Zr3CuAu5Al3 (Imm2)

Zr3CuAu5Al3 was derived from ZrAu2Al (Fm-3m) by replacing 16.7% of the Au by Pd in an ordered pattern, then replacing Pd by Cu.

We optimised the atoms and lattice with plane-wave r2SCAN, keeping the symmetry. For comparison we relaxed it with the hybrid HSE06, the hybrid HSEsol+SOC and the machine-learned potential PET-OMat-S.

Computing times, on virtual CPUs of a shared AMD EPYC server
Method | k-points | One run
r2SCAN | 6×6×6 | 2.1 min on 1 CPU
r2SCAN+rVV10 | 6×6×6 | 65 s on 1 CPU
HSE06 | 6×6×6 | 86 s on 8 CPUs
HSEsol+SOC | 6×6×6 | 7.8 min on 16 CPUs
PET-OMat-S | n/a | under 1 s on 1 CPU
One run is the wall time to compute the 12-atom cell from scratch, at fixed geometry with those k-points, plus any analysis of its bands, orbitals and charges, which differs between methods.

HSE06 tends to make a metal's bands too wide and its moments too large, so a GGA is often nearer to measurement. HSEsol+SOC tends to make a metal's bands too wide and its moments too large, so a GGA is often nearer to measurement. HSEsol is HSE06's screened hybrid on PBEsol in place of PBE. The density of states is a broadened average over interpolated bands, and can be 20% or more from the value at the Fermi level itself.

Formation energy (eV/atom): r2SCAN gives −0.550, HSE06 gives −0.549, PET-OMat-S gives −0.523
Volume per atom (Å³): r2SCAN gives 17.47, HSE06 gives 17.48, HSEsol+SOC gives 17.00, PET-OMat-S gives 17.89
Bulk modulus (GPa): PET-OMat-S gives 128
Density of states within 0.4 eV of E_F (states/eV per atom): r2SCAN gives 0.29, HSE06 gives 0.23, HSEsol+SOC gives 0.23
Highest phonon at Γ (cm⁻¹): r2SCAN gives 263, PET-OMat-S gives 234

It has no band gap in r2SCAN. It has none in HSE06 or HSEsol+SOC either.

At 0 K, r2SCAN finds no imaginary vibration at the zone centre.

Orthorhombic, Imm2 (No. 44), with a = 4.625 Å, b = 13.796 Å, c = 6.573 Å
Al 2a (0, 0, 0.511), 4d (0, 0.3316, 0.505)
Zr 2a (0, 0, 0.038), 4d (0, 0.3537, 0.980)
Cu 2b (1/2, 0, 0.226)
Au 4d (0, 0.1655, 0.748), 2b (0, 1/2, 0.294), 4d (0, 0.1872, 0.233)